Relaxed structures: Hf5TiNbN7

The amount of Sn in Hf5TiNbN7 was varied, by putting it in place of one Hf atom (site 4 of 5) in cells of 42 and 14 atoms. In each cell the atoms and the lattice relaxed.

Hf5TiNbN7 (R3m), relaxed in PBEsol:
{"group": "R3m", "cell": {"a": 3.147, "c": 53.832}, "sites": [["Hf", "3a", 0, 0, 0.1429], ["Hf", "3a", 0, 0, 0.4271], ["Hf", "3a", 0, 0, 0.5739], ["Hf", "3a", 0, 0, 0.8581], ["Hf", "3a", 0, 0, 0.9987], ["N", "3a", 0, 0, 0.0705], ["N", "3a", 0, 0, 0.216], ["N", "3a", 0, 0, 0.3557], ["N", "3a", 0, 0, 0.5005], ["N", "3a", 0, 0, 0.6418], ["N", "3a", 0, 0, 0.7848], ["N", "3a", 0, 0, 0.9308], ["Nb", "3a", 0, 0, 0.7132], ["Ti", "3a", 0, 0, 0.2859]]}

Sn substituting for Hf (site 4 of 5) in Hf5TiNbN7 (R3m), 6.67% Sn, relaxed in r2SCAN:
42
Lattice="0.0001 -5.5077 -0.0004 -4.77 2.7539 0.0007 1.592 -0.9192 -18.2007" pbc="T T T"
Hf 0.003 -3.673 -18.157
Hf -1.588 -0.92 -18.156
Hf -3.179 1.835 -18.168
N -3.178 -1.838 -16.894
N 0.003 -1.836 -16.895
N -1.589 0.917 -16.897
Ti -1.588 -2.759 -15.647
Ti -3.175 0.001 -15.646
Ti 0 0 -15.647
N 0 -3.674 -14.455
N -1.588 -0.917 -14.454
N -3.177 1.834 -14.486
Hf -3.18 -1.849 -13.223
Hf 0.012 -1.829 -13.223
Hf -1.6 0.924 -13.218
N -1.517 -2.715 -11.893
N -3.178 -0.082 -11.893
N -0.07 0.04 -11.893
Sn -3.179 1.835 -10.542
Hf 0.002 -3.674 -10.399
Hf -1.588 -0.918 -10.399
N -0.037 -1.858 -9.009
N -3.179 -1.793 -9.009
N -1.552 0.896 -9.007
Hf -1.627 -2.776 -7.739
Hf -3.179 0.043 -7.739
Hf 0.038 -0.022 -7.74
N 0.001 -3.672 -6.4
N -1.589 -0.918 -6.4
N -3.179 1.836 -6.35
Hf -3.179 -1.839 -5.064
Hf 0.003 -1.835 -5.064
Hf -1.593 0.92 -5.064
N -0.003 0.002 -3.854
N -1.587 -2.753 -3.846
N -3.179 -0.003 -3.846
Nb 0.001 -3.68 -2.529
Nb -1.583 -0.915 -2.528
Nb -3.186 1.839 -2.532
N -3.174 -1.833 -1.2
N 0.001 -1.842 -1.2
N -1.596 0.921 -1.199

Sn substituting for Hf (site 4 of 5) in Hf5TiNbN7 (R3m), 6.67% Sn, relaxed in PBEsol:
42
Lattice="0.0003 -5.4715 -0.0008 -4.7389 2.736 0.0015 1.584 -0.9145 -18.0595" pbc="T T T"
Hf 0.005 -3.65 -18.015
Hf -1.575 -0.915 -18.014
Hf -3.156 1.822 -18.022
N -3.155 -1.827 -16.745
N 0.005 -1.825 -16.745
N -1.576 0.91 -16.747
Ti -1.574 -2.74 -15.523
Ti -3.153 -0.003 -15.523
Ti 0.001 0 -15.524
N -3.155 1.822 -14.38
N 0.003 -3.65 -14.35
N -1.576 -0.913 -14.349
Hf -3.157 -1.842 -13.111
Hf 0.017 -1.817 -13.112
Hf -1.591 0.919 -13.107
N -1.527 -2.71 -11.777
N -3.155 -0.059 -11.776
N -0.047 0.027 -11.778
Sn -3.157 1.823 -10.427
Hf 0.003 -3.65 -10.343
Hf -1.576 -0.913 -10.343
N -3.157 -1.807 -8.973
N -0.013 -1.833 -8.974
N -1.563 0.902 -8.973
Hf -1.605 -2.753 -7.673
Hf -3.157 0.031 -7.672
Hf 0.029 -0.017 -7.674
N 0.001 -3.649 -6.357
N -1.578 -0.912 -6.356
N -3.158 1.823 -6.321
Hf -3.159 -1.824 -5.036
Hf 0.001 -1.824 -5.037
Hf -1.578 0.911 -5.037
N -1.578 -2.736 -3.793
N -3.158 -0.001 -3.792
N -0.001 0 -3.796
Nb 0.002 -3.651 -2.503
Nb -1.575 -0.911 -2.502
Nb -3.162 1.826 -2.504
N -3.156 -1.823 -1.209
N 0.001 -1.827 -1.209
N -1.583 0.914 -1.209

Sn substituting for Hf (site 4 of 5) in Hf5TiNbN7 (R3m), 20% Sn, relaxed in r2SCAN:
14
Lattice="-3.1882 0 0 1.5941 -2.761 0 1.5941 0.9203 19.8318" pbc="T T T"
N -1.594 -0.92 1.215
Ti 0 -1.841 2.405
N 0 0 3.628
Hf -1.594 -0.92 5.003
N 0 -1.841 6.026
Sn 0 0 8.21
N 1.594 -0.92 10.97
Hf 0 -1.841 11.847
N 0 0 13.391
Hf 1.594 -0.92 14.689
N 0 -1.841 15.875
Nb 0 0 17.165
N 1.594 -0.92 18.521
Hf 0 -1.841 19.793

Sn substituting for Hf (site 4 of 5) in Hf5TiNbN7 (R3m), 20% Sn, relaxed in PBEsol:
14
Lattice="-3.1684 0 0 1.5842 -2.7439 0 1.5842 0.9146 19.5027" pbc="T T T"
N -1.584 -0.915 1.226
Ti 0 -1.829 2.392
N 0 0 3.605
Hf -1.584 -0.915 4.953
N 0 -1.829 6.007
Sn 0 0 8.109
N 1.584 -0.915 10.694
Hf 0 -1.829 11.608
N 0 0 13.109
Hf 1.584 -0.915 14.414
N 0 -1.829 15.615
Nb 0 0 16.871
N 1.584 -0.915 18.192
Hf 0 -1.829 19.478
